Relaxed structures: SnPt2O6

Shear strain was applied to SnPt2O6 between [001] and [010]. The strain is the decrease of the right angle between them, in hundredths of a radian. Indices refer to the conventional cell of the ordered crystal (C2/m). On the hexagonal axes of the simpler crystal in which Sn and Pt aren't told apart, [010] is of the type <11-20>. Only the atoms relaxed in the strained cells.

SnPt2O6 (C2/m), relaxed in rev-vdW-DF2 (VASP):
{"group": "C2/m", "cell": {"a": 12.46, "b": 3.182, "c": 5.655, "beta": 92.23}, "sites": [["O", "4i", 0.0077, 0.5, 0.2454], ["O", "4i", 0.1667, 0, 0.111], ["O", "4i", 0.1728, 0, 0.5688], ["Pt", "4i", 0.167, 0.5, 0.3377], ["Sn", "2a", 0, 0, 0]]}

SnPt2O6 (C2/m), +1.5% shear strain between [001] and [010], relaxed in HSE06+D3 (VASP):
{"group": "P-1", "cell": {"a": 3.131, "b": 5.656, "c": 6.453, "alpha": 93.86, "beta": 103.99, "gamma": 90.86}, "sites": [["O", "2i", 0.1578, 0.1123, 0.3269], ["O", "2i", 0.1797, 0.5645, 0.3498], ["O", "2i", 0.4865, 0.7597, 0.9807], ["Pt", "2i", 0.3332, 0.6631, 0.6656], ["Sn", "1a", 0, 0, 0]]}

SnPt2O6 (C2/m), +1.5% shear strain between [001] and [010], relaxed in rev-vdW-DF2 (VASP):
{"group": "P-1", "cell": {"a": 3.182, "b": 5.655, "c": 6.43, "alpha": 91.94, "beta": 104.29, "gamma": 90.86}, "sites": [["O", "2i", 0.1615, 0.111, 0.3333], ["O", "2i", 0.1776, 0.5689, 0.3457], ["O", "2i", 0.4884, 0.7545, 0.9846], ["Pt", "2i", 0.3333, 0.6623, 0.6661], ["Sn", "1a", 0, 0, 0]]}

SnPt2O6 (C2/m), +1.5% shear strain between [001] and [010], relaxed in r2SCAN+D3(BJ) (VASP):
{"group": "P-1", "cell": {"a": 3.159, "b": 5.595, "c": 6.386, "alpha": 91.84, "beta": 104.29, "gamma": 90.86}, "sites": [["O", "2i", 0.1603, 0.109, 0.331], ["O", "2i", 0.1776, 0.5698, 0.3457], ["O", "2i", 0.489, 0.7563, 0.9857], ["Pt", "2i", 0.3334, 0.6625, 0.6663], ["Sn", "1a", 0, 0, 0]]}

SnPt2O6 (C2/m), +3% shear strain between [001] and [010], relaxed in HSE06+D3 (VASP):
{"group": "P-1", "cell": {"a": 3.131, "b": 5.657, "c": 6.451, "alpha": 93.66, "beta": 103.95, "gamma": 91.72}, "sites": [["O", "2i", 0.1523, 0.1123, 0.3269], ["O", "2i", 0.1844, 0.5645, 0.3498], ["O", "2i", 0.4827, 0.7596, 0.9807], ["Pt", "2i", 0.3336, 0.6631, 0.6656], ["Sn", "1a", 0, 0, 0]]}

SnPt2O6 (C2/m), +3% shear strain between [001] and [010], relaxed in rev-vdW-DF2 (VASP):
{"group": "P-1", "cell": {"a": 3.182, "b": 5.656, "c": 6.429, "alpha": 91.73, "beta": 104.26, "gamma": 91.72}, "sites": [["O", "2i", 0.1563, 0.111, 0.3333], ["O", "2i", 0.1823, 0.569, 0.3457], ["O", "2i", 0.4845, 0.7544, 0.9846], ["Pt", "2i", 0.3336, 0.6622, 0.6661], ["Sn", "1a", 0, 0, 0]]}

SnPt2O6 (C2/m), +3% shear strain between [001] and [010], relaxed in r2SCAN+D3(BJ) (VASP):
{"group": "P-1", "cell": {"a": 3.16, "b": 5.596, "c": 6.386, "alpha": 91.63, "beta": 104.26, "gamma": 91.72}, "sites": [["O", "2i", 0.1551, 0.1089, 0.331], ["O", "2i", 0.1824, 0.5699, 0.3457], ["O", "2i", 0.485, 0.7562, 0.9857], ["Pt", "2i", 0.3337, 0.6625, 0.6664], ["Sn", "1a", 0, 0, 0]]}

SnPt2O6 (C2/m), +4.5% shear strain between [001] and [010], relaxed in HSE06+D3 (VASP):
{"group": "P-1", "cell": {"a": 3.132, "b": 5.657, "c": 6.45, "alpha": 93.45, "beta": 103.9, "gamma": 92.58}, "sites": [["O", "2i", 0.1467, 0.1123, 0.3268], ["O", "2i", 0.1892, 0.5647, 0.3498], ["O", "2i", 0.4789, 0.7594, 0.9807], ["Pt", "2i", 0.334, 0.663, 0.6656], ["Sn", "1a", 0, 0, 0]]}

SnPt2O6 (C2/m), +4.5% shear strain between [001] and [010], relaxed in rev-vdW-DF2 (VASP):
{"group": "P-1", "cell": {"a": 3.183, "b": 5.657, "c": 6.428, "alpha": 91.52, "beta": 104.23, "gamma": 92.58}, "sites": [["O", "2i", 0.151, 0.1109, 0.3332], ["O", "2i", 0.187, 0.5692, 0.3458], ["O", "2i", 0.4807, 0.7542, 0.9846], ["Pt", "2i", 0.3339, 0.6622, 0.6661], ["Sn", "1a", 0, 0, 0]]}

SnPt2O6 (C2/m), +4.5% shear strain between [001] and [010], relaxed in r2SCAN+D3(BJ) (VASP):
{"group": "P-1", "cell": {"a": 3.16, "b": 5.596, "c": 6.385, "alpha": 91.42, "beta": 104.23, "gamma": 92.58}, "sites": [["O", "2i", 0.1498, 0.1089, 0.3309], ["O", "2i", 0.1872, 0.5701, 0.3458], ["O", "2i", 0.481, 0.756, 0.9857], ["Pt", "2i", 0.3339, 0.6624, 0.6664], ["Sn", "1a", 0, 0, 0]]}
